In2MnHfTiS6 (C2)

In2MnHfTiS6 was derived from In2MnZr2S6 (C2/m) by replacing Zr by Hf, then replacing 50% of the Hf by Ti in an ordered pattern.

Structure relaxed by r2SCAN in the program VASP. Also run on that structure: the hybrid HSE06 (VASP). Relaxed separately: PBEsol (GPAW).

Computing times, on virtual CPUs of a shared Intel Xeon server
Method | k-points | One run
r2SCAN (VASP) | 6×6×5 | not given
r2SCAN (GPAW) | 6×6×5 | 16 min on 8 CPUs
PBEsol (GPAW) | 6×6×5 | 5.5 min on 8 CPUs
LAK (VASP) | 6×6×5 | not given
mBEEF (VASP) | 6×6×5 | not given
HSE06 (VASP) | 4×4×3 | not given
HSE12s (VASP) | 4×4×3 | not given
PBEsol+DMFT (w2dynamics) | 6×6×4 | not given
One run is the wall time to compute the 11-atom cell from scratch, at fixed geometry with those k-points, plus any analysis of its bands, orbitals and charges, which differs between methods. DMFT's k-points and times are for primitive cells, which can have fewer atoms, and one run covers its bands and all the iterations of its loop.

The formation energy's elemental references include antiferromagnetic fcc Mn and the S8 molecule. The spins were started parallel, and another order may lie lower.

The crystal is monoclinic (C2). Its primitive cell in JSON:
{"lattice_angstrom": [[3.1307, -5.4365, 0.0145], [3.1307, 5.4365, 0.0145], [-2.0417, 0.0, 7.3493]], "species": ["S", "S", "S", "S", "S", "S", "Mn", "Ti", "Hf", "In", "In"], "fractional": [[0.285, 0.275, 0.8103], [0.725, 0.715, 0.1897], [0.0516, 0.4017, 0.1924], [0.9295, 0.588, 0.8056], [0.5983, 0.9484, 0.8076], [0.412, 0.0705, 0.1944], [0.0008, 0.9992, 0.0], [0.6684, 0.3316, 0.0], [0.3346, 0.6654, 0.0], [0.8345, 0.1655, 0.5], [0.1604, 0.8396, 0.5]]}

Method | Band gap (eV) | Formation energy (eV/atom) | Spin moment per atom (μB) | Volume per atom (Å³)
r2SCAN | 0.26 | −1.202 | 0.45 | 22.77
HSE06 | 0.65 | n/a | 0.45 | n/a
PBEsol | 0.00 | −0.969 | 0.42 | 21.14

The r2SCAN gap is so narrow that the bands may be crossed or inverted. Dynamical mean-field theory (PBEsol+DMFT in w2dynamics; U = 6 eV and J = 0.76 eV on Mn d; U = 3.7 eV and J = 0.57 eV on Ti d; a static U of 3 eV on S p) describes the paramagnet at 600 K. Such results depend on U and J, and a gap is typically 0.6 eV off. The paramagnet is an insulator, whose states are 24% Mn and Ti d just below the gap and 74% just above. It has a gap of about 0.6 eV and unscreened d moments of up to 4.7 μB.

At 0 K, the machine-learned potential SevenNet-l3i5 finds it unstable, with imaginary vibration at the zone centre (down to 45i cm⁻¹). Its r2SCAN energy of mixing from In2MnHf2S6 and In2MnTi2S6 in the C2/m structure is +4 meV/atom.